Relaxed structures from a DFT study of Br on O's site in ZnInGaO4 (R3m)

They can include metastable forms and reference structures, such as a clean host or a free molecule. Learned potentials proposed many of the starting structures, and made any amorphous part.

A periodic cell (BrGa9In9O35Zn9, charge +1), relaxed in r2SCAN:
63
Lattice="-4.966 -8.6013 0 4.966 -8.6013 0 -1.6553 -4.7785 8.5883" pbc="T T T"
Zn -0.003 -5.73 0.032
Zn 0.03 -11.482 0.545
O -3.31 -9.555 0.503
O -1.675 -6.688 0.532
O -0.01 -3.803 0.533
O -0.015 -15.277 0.552
O -1.691 -12.47 0.628
O 1.723 -12.462 0.649
O 0.022 -9.498 0.628
O 3.293 -9.549 0.551
O 1.698 -6.712 0.552
O -0.003 -5.729 2.447
O 0.018 -17.211 2.546
Ga 0.009 -15.283 2.493
O 1.661 -14.352 2.544
O -3.338 -11.459 2.462
O 0.019 -11.476 2.541
O 3.33 -11.46 2.546
Ga -3.288 -9.566 2.459
Ga 3.31 -9.564 2.493
O -1.675 -8.576 2.465
Ga -1.658 -6.686 2.516
Ga 1.648 -6.683 2.492
Ga -0.002 -3.816 2.516
O -1.657 -14.324 2.636
Ga 1.714 -12.455 2.609
Ga -1.706 -12.408 2.555
Ga -0.037 -9.515 2.555
O 1.647 -8.601 2.633
O -3.2 -9.619 4.421
O -1.644 -18.157 4.452
O -3.337 -15.275 4.451
O 0.008 -15.299 4.452
O -4.948 -12.435 4.478
O 1.652 -12.42 4.515
O -1.66 -12.286 4.455
O -0.12 -9.619 4.455
O -1.635 -6.696 4.478
In 0.138 -17.28 5.272
In -1.661 -14.186 5.263
In 1.524 -8.668 5.264
In 1.662 -14.346 5.543
In 3.324 -11.464 5.542
In -3.312 -11.465 5.601
In -0.005 -11.463 5.617
In -1.657 -8.598 5.599
In -0.001 -5.732 5.572
O -3.274 -13.384 6.575
O -0.034 -13.392 6.56
O -4.959 -10.476 6.572
O 1.651 -10.473 6.56
O -3.335 -7.666 6.572
O 0.024 -7.672 6.575
O -1.664 -4.769 6.608
O -1.657 -10.508 6.657
Br -1.663 -16.237 6.874
Zn -3.295 -13.37 8.547
Zn -0.009 -13.386 8.516
Zn -4.958 -10.498 8.547
Zn 1.659 -10.498 8.515
Zn -3.318 -7.657 8.546
Zn 0.002 -7.662 8.548
Zn 3.307 -13.376 8.561

A periodic cell (BrGa9In9O35Zn9, charge +1), relaxed in r2SCAN:
63
Lattice="-4.966 -8.6013 0 4.966 -8.6013 0 -1.6553 -4.7785 8.5883" pbc="T T T"
Zn -1.651 -14.328 0.01
Zn -4.955 -8.61 0.01
Zn 1.653 -8.606 0.009
Zn 0.003 -5.737 0.01
Br 1.647 -12.424 0.234
O 1.666 -6.695 0.547
O -0.023 -15.326 0.581
O -1.709 -12.421 0.581
O -3.297 -9.565 0.562
O -0.025 -9.51 0.58
O 3.327 -9.521 0.582
O -1.629 -6.738 0.581
O 0.056 -3.823 0.581
O 0.008 -17.205 2.519
O -1.644 -14.327 2.51
O 1.659 -14.306 2.544
O 0.024 -11.48 2.511
O 3.288 -11.484 2.538
Ga -3.308 -9.556 2.543
O 1.655 -8.612 2.514
Ga 1.656 -6.688 2.51
O -0.001 -5.733 2.465
Ga 0.006 -15.29 2.555
Ga -1.647 -12.415 2.55
O -3.307 -11.465 2.559
Ga -0.002 -9.566 2.551
Ga 3.314 -9.56 2.555
O -1.655 -8.603 2.554
Ga -1.65 -6.686 2.553
Ga 0.001 -3.829 2.551
Ga 1.648 -12.418 2.771
O -3.328 -15.278 4.445
O -1.645 -18.169 4.488
O 0.014 -15.293 4.488
O -4.983 -12.449 4.477
O -1.613 -12.408 4.49
O 0.008 -9.601 4.492
O -3.319 -9.549 4.486
O -1.641 -6.664 4.479
O 1.635 -12.411 4.618
In 0.001 -17.2 5.546
In -1.656 -14.321 5.489
In -3.294 -11.476 5.483
In -1.638 -8.609 5.488
In 1.643 -8.604 5.487
In 1.657 -14.339 5.569
In 3.314 -11.468 5.57
In 0.005 -5.736 5.551
In -0.016 -11.457 5.679
O -1.716 -16.209 6.528
O -4.948 -10.571 6.544
O -3.25 -7.63 6.547
O -3.306 -13.375 6.595
O -0.016 -13.408 6.64
O -1.688 -10.492 6.633
O 1.673 -10.479 6.641
O 0.001 -7.649 6.595
O -1.643 -4.784 6.642
Zn -2.07 -16.007 8.409
Zn -4.959 -10.976 8.427
Zn -2.912 -7.424 8.433
Zn 0 -7.64 8.549
Zn -3.314 -13.383 8.551

A periodic cell (BrGa9In9O35Zn9, charge +1), relaxed in r2SCAN:
63
Lattice="-4.966 -8.6013 0 4.966 -8.6013 0 -1.6553 -4.7785 8.5883" pbc="T T T"
Zn 0 -5.736 0.002
O -1.641 -12.408 0.548
O 1.641 -12.416 0.546
O -0.01 -9.578 0.548
O 0.001 -15.226 0.553
O -3.256 -9.589 0.562
O 3.255 -9.593 0.553
O -1.663 -6.693 0.564
O 1.656 -6.69 0.574
O -0.002 -3.817 0.564
Ga 0.005 -14.907 2.507
O -1.711 -14.275 2.502
O 1.721 -14.276 2.505
Ga -1.64 -12.414 2.525
Ga 1.648 -12.419 2.529
O -3.289 -11.554 2.506
O 3.293 -11.555 2.506
O 0.008 -11.472 2.508
Ga 2.981 -9.753 2.506
Ga -2.976 -9.749 2.509
Ga 0 -9.574 2.525
O -1.57 -8.576 2.512
O 1.575 -8.582 2.497
Ga -1.636 -6.677 2.528
Ga 1.639 -6.68 2.529
O 0.001 -5.735 2.517
Ga 0 -3.846 2.528
Br 0.001 -17.201 2.6
O -3.297 -15.3 4.464
O 0.003 -15.18 4.469
O -4.967 -12.415 4.472
O -1.636 -12.414 4.477
O 1.644 -12.418 4.484
O -3.212 -9.615 4.47
O 0.003 -9.578 4.478
O 3.215 -9.614 4.468
O -1.664 -6.693 4.472
In 0.004 -5.737 5.516
In 0 -17.202 5.554
In -1.66 -14.32 5.56
In 1.659 -14.321 5.567
In -3.296 -11.48 5.565
In -0.001 -11.467 5.569
In 3.301 -11.478 5.565
In -1.636 -8.607 5.563
In 1.641 -8.604 5.563
O -1.644 -16.251 6.577
O -3.322 -13.383 6.597
O -0.004 -13.37 6.62
O -4.964 -10.498 6.584
O -1.652 -10.514 6.638
O 1.647 -10.513 6.619
O -3.32 -7.654 6.584
O -0.002 -7.632 6.598
O -1.644 -4.784 6.615
Zn -1.654 -16.248 8.54
Zn -3.29 -13.368 8.546
Zn -4.943 -10.493 8.543
Zn -3.315 -7.677 8.543
Zn -0.001 -7.672 8.549
Zn -1.654 -4.778 8.54
Zn -0.035 -13.364 8.561
Zn 1.623 -10.491 8.559

A periodic cell (BrGa25In25O99Zn25, charge +1), relaxed in r2SCAN:
175
Lattice="-8.2766 -4.7785 8.5883 0 9.557 8.5883 -8.2766 4.7785 -8.5883" pbc="T T T"
Ga -9.93 3.822 -6.084
Ga -6.621 3.822 -6.086
O -8.275 4.777 -6.101
Ga -8.276 6.687 -6.084
O -9.926 3.823 -4.138
O -6.626 3.825 -4.139
O -8.274 6.683 -4.138
In -9.944 1.893 -3.111
In -6.61 1.891 -3.122
In -11.609 4.775 -3.122
In -8.277 4.777 -3.073
In -4.944 4.777 -3.121
In -9.942 7.664 -3.121
In -6.612 7.663 -3.111
In -13.246 1.907 -3.028
In -3.306 1.907 -3.029
In -8.275 10.515 -3.029
O -8.274 2.797 -2.085
O -9.994 5.769 -2.086
O -6.561 5.764 -2.084
O -11.572 2.878 -2.003
O -4.983 2.875 -2.005
O -8.28 8.581 -2.003
Zn -8.276 2.368 -0.204
Zn -10.367 5.984 -0.206
Zn -6.193 5.979 -0.201
Zn -11.583 2.869 -0.039
Zn -4.97 2.868 -0.04
Zn -8.277 8.595 -0.039
Br -8.281 4.778 0.21
O -9.962 1.847 0.549
O -6.591 1.843 0.549
O -13.234 1.915 0.539
O -3.319 1.915 0.54
O -11.661 4.785 0.549
O -4.892 4.784 0.549
O -9.975 7.705 0.549
O -6.582 7.702 0.549
O -8.276 10.502 0.539
Ga -11.586 -0.959 2.524
Ga -8.275 -0.955 2.53
Ga -4.966 -0.96 2.525
O -13.239 0.003 2.51
O -9.929 0 2.512
O -6.621 0 2.524
O -3.312 0.002 2.509
Ga -13.224 1.92 2.499
Ga -9.923 1.911 2.533
Ga -6.627 1.911 2.532
Ga -3.327 1.92 2.499
O -14.891 2.866 2.506
O -11.56 2.881 2.476
O -8.275 2.897 2.516
O -4.99 2.88 2.476
O -1.659 2.865 2.509
Ga -14.897 4.779 2.526
Ga -11.581 4.783 2.533
Ga -4.969 4.782 2.532
Ga -1.653 4.778 2.525
O -13.239 5.733 2.525
O -9.904 5.717 2.516
O -6.648 5.715 2.514
O -3.312 5.732 2.525
Ga -13.239 7.643 2.531
Ga -9.934 7.636 2.533
Ga -6.618 7.636 2.533
Ga -3.312 7.642 2.53
O -11.585 8.598 2.524
O -8.276 8.569 2.476
O -4.966 8.597 2.512
Ga -11.588 10.511 2.526
Ga -8.276 10.49 2.499
Ga -4.963 10.511 2.524
O -9.928 11.462 2.506
O -6.623 11.462 2.51
Ga -8.276 4.777 2.768
O -13.204 1.936 4.437
O -3.352 1.934 4.436
O -8.28 10.465 4.436
O -11.57 -0.969 4.467
O -8.279 -0.959 4.479
O -4.983 -0.97 4.468
O -9.916 1.92 4.484
O -6.637 1.922 4.485
O -14.901 4.793 4.469
O -11.57 4.785 4.486
O -4.985 4.785 4.485
O -1.653 4.798 4.469
O -13.243 7.645 4.48
O -9.93 7.625 4.487
O -6.623 7.625 4.484
O -3.31 7.647 4.479
O -11.603 10.506 4.469
O -4.948 10.502 4.467
O -8.276 4.776 4.618
In -9.929 -0.003 5.544
In -6.626 -0.004 5.54
In -11.581 2.869 5.549
In -4.973 2.87 5.549
In -13.245 5.737 5.542
In -3.311 5.737 5.54
In -11.592 8.599 5.542
In -8.277 8.592 5.549
In -4.963 8.598 5.545
In -8.278 -2.872 5.55
In -8.277 2.843 5.628
In -9.95 5.742 5.627
In -6.603 5.744 5.628
In -14.898 8.6 5.55
In -1.653 8.602 5.551
O -9.932 -1.911 6.61
O -6.622 -1.91 6.61
O -8.276 0.933 6.631
O -11.589 0.951 6.597
O -4.965 0.951 6.596
O -13.244 3.822 6.601
O -9.945 3.813 6.647
O -6.609 3.813 6.648
O -3.308 3.822 6.597
O -14.897 6.687 6.61
O -11.604 6.698 6.63
O -8.277 6.704 6.648
O -4.948 6.698 6.631
O -1.658 6.687 6.61
O -13.241 9.555 6.61
O -9.934 9.556 6.601
O -6.62 9.558 6.597
O -3.313 9.554 6.61
Zn -9.931 -1.918 8.574
Zn -6.621 -1.917 8.575
Zn -11.507 0.96 8.557
Zn -8.276 0.954 8.597
Zn -5.047 0.961 8.557
Zn -9.93 3.821 8.613
Zn -6.621 3.821 8.614
Zn -13.197 3.885 8.568
Zn -3.357 3.889 8.558
Zn -14.901 6.691 8.573
Zn -11.587 6.687 8.596
Zn -8.275 6.687 8.613
Zn -4.966 6.687 8.597
Zn -1.652 6.691 8.575
Zn -9.965 9.484 8.568
Zn -6.586 9.483 8.558
Zn -13.246 9.558 8.573
Zn -3.306 9.557 8.574
O -8.277 -2.868 9.133
O -11.591 2.859 9.146
O -4.956 2.86 9.146
O -14.896 8.599 9.133
O -8.273 8.607 9.146
O -1.656 8.6 9.133
O -9.914 -0.013 9.152
O -6.639 -0.012 9.152
O -8.276 2.862 9.153
O -9.934 5.734 9.151
O -6.618 5.733 9.153
O -13.244 5.755 9.151
O -3.31 5.754 9.152
O -11.608 8.589 9.151
O -4.947 8.59 9.151
O -8.274 0.955 11.095
Ga -8.275 2.864 11.124
O -9.933 3.819 11.094
O -6.617 3.819 11.093
Ga -9.931 5.733 11.123
Ga -6.619 5.733 11.123
O -11.584 6.687 11.094
O -8.275 6.69 11.093
O -4.965 6.687 11.095
O -8.277 2.866 13.069
O -9.932 5.732 13.068
O -6.622 5.733 13.069
O -8.276 4.776 15.199
Zn -8.276 4.777 17.162

A periodic cell (BrGa9In9O35Zn9, charge +1), relaxed in HSE06:
63
Lattice="-4.966 -8.6013 0 4.966 -8.6013 0 -1.6553 -4.7785 8.5883" pbc="T T T"
Zn -1.655 -14.328 0.005
Zn -4.957 -8.607 0.011
Zn 1.649 -8.605 0.004
Zn -0.003 -5.733 0.008
Br 1.648 -12.424 0.251
O -0.018 -15.323 0.581
O -1.702 -12.417 0.581
O -3.298 -9.564 0.567
O -0.029 -9.52 0.58
O 3.328 -9.524 0.581
O -1.638 -6.737 0.583
O 1.661 -6.693 0.553
O 0.05 -3.814 0.584
O 0.01 -17.207 2.525
O -1.642 -14.329 2.511
Ga -1.643 -12.418 2.549
O 0.032 -11.485 2.529
Ga -3.304 -9.56 2.544
Ga 0.002 -9.569 2.549
O 1.657 -8.614 2.514
Ga 1.655 -6.688 2.511
O -0.003 -5.731 2.466
Ga 0.009 -15.289 2.552
O 1.659 -14.301 2.555
O -3.303 -11.469 2.564
O 3.284 -11.487 2.553
Ga 3.314 -9.563 2.553
O -1.651 -8.606 2.561
Ga -1.65 -6.686 2.553
Ga 0 -3.827 2.552
Ga 1.651 -12.42 2.784
O -3.33 -15.278 4.445
O -1.647 -18.166 4.487
O 0.012 -15.293 4.487
O -4.98 -12.449 4.478
O -1.617 -12.411 4.491
O -3.317 -9.551 4.488
O 0.007 -9.595 4.491
O -1.641 -6.665 4.479
O 1.637 -12.412 4.622
In 0.001 -17.201 5.534
In -1.659 -14.32 5.487
In -3.295 -11.479 5.482
In -1.638 -8.607 5.485
In 1.641 -8.603 5.486
In 1.658 -14.338 5.568
In 3.315 -11.468 5.568
In 0.004 -5.735 5.551
In -0.018 -11.456 5.676
O -1.713 -16.212 6.518
O -4.948 -10.567 6.538
O -3.254 -7.631 6.541
O -3.307 -13.376 6.593
O -0.018 -13.406 6.629
O -1.686 -10.493 6.623
O 1.671 -10.481 6.629
O 0.001 -7.647 6.593
O -1.643 -4.783 6.634
Zn -2.052 -16.017 8.402
Zn -4.961 -10.962 8.422
Zn -2.923 -7.427 8.427
Zn -3.314 -13.382 8.557
Zn 0 -7.641 8.557

A periodic cell (BrGa9In9O35Zn9, net moment 1 μB), relaxed in HSE06:
63
Lattice="-4.966 -8.6013 0 4.966 -8.6013 0 -1.6553 -4.7785 8.5883" pbc="T T T"
Zn -1.655 -14.329 -0.001
Zn -4.955 -8.609 0.01
Zn -0.002 -5.733 0.002
Br 1.656 -12.429 0.225
O 1.663 -6.694 0.543
O -0.022 -15.321 0.574
O -1.705 -12.423 0.575
O -3.293 -9.568 0.562
O -0.024 -9.514 0.574
O 3.324 -9.523 0.575
O -1.632 -6.74 0.576
O 0.055 -3.818 0.576
O 0.008 -17.206 2.51
Ga 0.006 -15.29 2.547
O -1.646 -14.329 2.513
O 1.658 -14.303 2.541
Ga -1.644 -12.418 2.543
O 0.029 -11.483 2.499
O 3.285 -11.484 2.538
Ga -3.305 -9.558 2.539
Ga 0.002 -9.567 2.543
Ga 3.314 -9.56 2.547
O 1.656 -8.609 2.515
Ga -1.65 -6.686 2.545
Ga 1.653 -6.687 2.506
O -0.003 -5.731 2.459
Ga 0.001 -3.827 2.544
O -3.306 -11.468 2.564
O -1.652 -8.604 2.561
Ga 1.649 -12.419 2.773
O -3.33 -15.278 4.444
O -1.645 -18.168 4.481
O 0.015 -15.293 4.481
O -4.983 -12.449 4.471
O -1.612 -12.409 4.483
O 0.009 -9.599 4.483
O -3.319 -9.55 4.48
O -1.642 -6.662 4.472
O 1.636 -12.411 4.613
In 0.003 -17.202 5.545
In -1.656 -14.32 5.488
In -3.293 -11.476 5.479
In -1.638 -8.609 5.482
In 1.643 -8.605 5.486
In 1.66 -14.337 5.569
In 3.315 -11.469 5.569
In 0.001 -5.734 5.555
In -0.018 -11.456 5.675
O -1.712 -16.212 6.517
O -4.947 -10.571 6.532
O -3.249 -7.63 6.535
O -3.306 -13.374 6.584
O -0.015 -13.405 6.626
O -1.685 -10.494 6.619
O 1.672 -10.483 6.627
O 0.001 -7.65 6.584
O -1.643 -4.783 6.635
Zn -2.058 -16.014 8.404
Zn -4.96 -10.981 8.413
Zn -2.908 -7.42 8.419
Zn -3.312 -13.384 8.545
Zn 0.002 -7.642 8.544
Zn -0.005 -13.382 8.587

A periodic cell (BrGa9In9O35Zn9, charge +1), relaxed in DD-RSH-CAM:
63
Lattice="-4.966 -8.6013 0 4.966 -8.6013 0 -1.6553 -4.7785 8.5883" pbc="T T T"
Zn -1.653 -14.327 0.011
Zn -4.959 -8.606 0.018
Zn 1.649 -8.606 0.01
Zn -0.004 -5.731 0.015
Br 1.65 -12.424 0.259
O -0.011 -15.325 0.588
O -1.699 -12.41 0.588
O -3.298 -9.564 0.575
O -0.033 -9.526 0.588
O 3.334 -9.53 0.589
O -1.644 -6.738 0.591
O 1.661 -6.693 0.565
O 0.048 -3.807 0.592
O 0.01 -17.207 2.525
O -1.641 -14.328 2.509
O 0.034 -11.487 2.541
Ga -3.303 -9.56 2.547
O 1.657 -8.615 2.51
Ga 1.654 -6.688 2.516
O -0.004 -5.731 2.466
Ga 0.009 -15.289 2.554
O 1.659 -14.297 2.562
Ga -1.643 -12.418 2.551
O -3.303 -11.469 2.562
O 3.281 -11.488 2.561
Ga 0.002 -9.569 2.551
Ga 3.313 -9.563 2.554
O -1.651 -8.606 2.559
Ga -1.651 -6.686 2.555
Ga 0 -3.827 2.555
Ga 1.652 -12.421 2.806
O -3.331 -15.278 4.444
O -1.65 -18.166 4.485
O 0.01 -15.29 4.484
O -4.979 -12.449 4.477
O -1.622 -12.414 4.49
O -3.315 -9.553 4.487
O 0.007 -9.589 4.49
O -1.64 -6.665 4.477
O 1.64 -12.414 4.631
In 0 -17.201 5.516
In -1.66 -14.32 5.483
In -3.294 -11.48 5.478
In -1.637 -8.607 5.48
In 1.64 -8.602 5.482
In 0.003 -5.735 5.544
In 1.658 -14.339 5.564
In 3.316 -11.468 5.564
In -0.02 -11.455 5.667
O -1.715 -16.211 6.504
O -4.949 -10.569 6.524
O -3.252 -7.629 6.527
O -3.31 -13.377 6.587
O -0.018 -13.403 6.621
O -1.682 -10.495 6.614
O 1.668 -10.482 6.621
O 0 -7.645 6.587
O -1.642 -4.784 6.628
Zn -2.046 -16.021 8.394
Zn -4.96 -10.958 8.414
Zn -2.926 -7.429 8.418
Zn -3.311 -13.381 8.565
Zn 0.001 -7.644 8.564

A periodic cell (BrGa9In9O35Zn9, net moment 1 μB), relaxed in DD-RSH-CAM:
63
Lattice="-4.966 -8.6013 0 4.966 -8.6013 0 -1.6553 -4.7785 8.5883" pbc="T T T"
Zn -1.654 -14.329 0.001
Zn -4.958 -8.606 0.016
Zn 1.65 -8.604 0.001
Zn -0.002 -5.732 0.006
Br 1.655 -12.427 0.244
O -0.013 -15.322 0.582
O -1.7 -12.415 0.582
O -3.295 -9.566 0.571
O -0.029 -9.522 0.581
O 3.331 -9.529 0.582
O -1.64 -6.739 0.585
O 1.662 -6.693 0.557
O 0.051 -3.81 0.584
O 0.007 -17.205 2.515
Ga 0.008 -15.287 2.549
O -1.644 -14.328 2.504
Ga -1.645 -12.418 2.545
O 0.033 -11.486 2.526
Ga -3.304 -9.559 2.542
Ga 0.001 -9.567 2.545
Ga 3.312 -9.564 2.549
O 1.655 -8.612 2.505
Ga -1.652 -6.685 2.55
Ga 1.653 -6.687 2.511
O -0.005 -5.73 2.459
Ga -0.002 -3.826 2.549
O 1.658 -14.294 2.554
O -3.306 -11.468 2.557
O 3.278 -11.489 2.551
O -1.652 -8.603 2.555
Ga 1.65 -12.419 2.8
O -3.331 -15.278 4.438
O -1.651 -18.168 4.479
O 0.011 -15.288 4.48
O -4.982 -12.452 4.47
O -1.617 -12.412 4.483
O -3.314 -9.553 4.48
O 0.009 -9.595 4.483
O -1.638 -6.662 4.471
O 1.639 -12.413 4.625
In 0 -17.202 5.52
In -1.663 -14.321 5.481
In -3.295 -11.484 5.473
In -1.633 -8.605 5.476
In 1.641 -8.6 5.481
In 0.007 -5.736 5.547
In 1.662 -14.341 5.566
In 3.32 -11.469 5.566
In -0.02 -11.455 5.671
O -1.713 -16.211 6.5
O -4.944 -10.572 6.518
O -3.248 -7.632 6.519
O -3.306 -13.375 6.58
O -0.017 -13.406 6.614
O -1.684 -10.494 6.607
O 1.672 -10.482 6.614
O 0.001 -7.649 6.58
O -1.64 -4.785 6.625
Zn -2.052 -16.018 8.391
Zn -4.959 -10.973 8.403
Zn -2.913 -7.423 8.406
Zn -3.309 -13.383 8.555
Zn 0.003 -7.644 8.554
